Nb4As3P (C2)

This crystal was modelled from NbP (I41md) by replacing 75% of the P by As in an ordered pattern.

How was it computed?
The geometry is from PBEsol (VASP, 450 eV cutoff) under symmetry constraints. Values from the machine-learned potential SevenNet-l3i5 and PBE (our DFT code) follow a separate relaxation.

Computing times, on virtual CPUs of a shared Intel Xeon (Granite Rapids) server
Method | k-points | One run
PBEsol (VASP) | 8×8×8 | not given
PBE (our DFT code) | 8×8×8 | 2.1 min on 2 CPUs
HSEsol (our DFT code) | 5×4×5 | 3.6 min on 4 CPUs
SevenNet-l3i5 | n/a | 1.1 s on 1 CPU
One run is the wall time to compute the 8-atom cell from scratch, at fixed geometry with those k-points, plus any analysis of its bands, orbitals and charges, which differs between methods.

The formation energy's elemental references include orthorhombic P.

What does the calculation predict?
Property | Method and value
Formation energy (eV/atom) | PBEsol gives −0.831, SevenNet-l3i5 gives −0.761
Volume per atom (Å³) | PBEsol gives 16.74, SevenNet-l3i5 gives 17.46, PBE gives 17.29
Bulk modulus (GPa) | SevenNet-l3i5 gives 177

It has no band gap in PBEsol.

What is known of its stability?
At 0 K, SevenNet-l3i5 finds no imaginary vibration in a supercell of 64 atoms. Its PBEsol energy of mixing from NbP and NbAs in the I41md structure is +11 meV/atom.

Where are the atoms?
The crystal is monoclinic (C2). Its primitive cell in extended XYZ format, in Å:
8
Lattice="3.4012 3.4201 0 -3.401 3.4199 0 -1.7006 -1.71 5.7568" pbc="T T T"
As -0.001 3.403 0.947
As 0.001 0.017 0.947
As -1.701 0 3.835
P -1.7 3.42 3.814
Nb -3.362 3.421 5.736
Nb -0.039 3.419 5.736
Nb 0 1.71 2.913
Nb -3.401 1.71 2.905